Relaxed structures: GeS

The amount of Sb in strained GeS was varied, by putting it in place of one S atom in cells of 32, 16 and 8 atoms. In each cell the atoms and the lattice normal to the strained plane relaxed.

Sb substituting for S in GeS (R3m), under -3% of biaxial strain in the (0001) plane, 6.25% Sb, relaxed in PBE (GPAW) (doubtful):
{"group": "R3m", "cell": {"a": 14.735, "c": 11.329}, "sites": [["Ge", "3a", 0, 0, 0.9723], ["Ge", "9b", 0.0905, 0.181, 0.6525], ["Ge", "9b", 0.1656, 0.0828, 0.3303], ["Ge", "9b", 0.1671, 0.3341, 0.3221], ["Ge", "18c", 0.0016, 0.247, 0.9804], ["S", "9b", 0.0821, 0.1641, 0.2167], ["S", "9b", 0.1646, 0.0823, 0.8576], ["S", "9b", 0.1667, 0.3334, 0.8698], ["S", "18c", 0.001, 0.2563, 0.535], ["Sb", "3a", 0, 0, 0.5239]]}

Sb substituting for S in GeS (R3m), under -3% of biaxial strain in the (0001) plane, 12.5% Sb, relaxed in PBE (GPAW) (doubtful):
{"group": "R3m", "cell": {"a": 7.368, "c": 22.463}, "sites": [["Ge", "3a", 0, 0, 0.4948], ["Ge", "3a", 0, 0, 0.9972], ["Ge", "9b", 0.0047, 0.5024, 0.4909], ["Ge", "9b", 0.1699, 0.3398, 0.3278], ["S", "3a", 0, 0, 0.7579], ["S", "9b", 0.0004, 0.5002, 0.7689], ["S", "9b", 0.0028, 0.5014, 0.2724], ["Sb", "3a", 0, 0, 0.2543]]}

Sb substituting for S in GeS (R3m), under -3% of biaxial strain in the (0001) plane, 25% Sb, relaxed in PBE (GPAW) (doubtful):
{"group": "R3m", "cell": {"a": 7.368, "c": 11.864}, "sites": [["Ge", "3a", 0, 0, 0.9919], ["Ge", "9b", 0.0028, 0.5014, 0.9819], ["S", "9b", 0.1676, 0.3351, 0.8806], ["Sb", "3a", 0, 0, 0.5044]]}
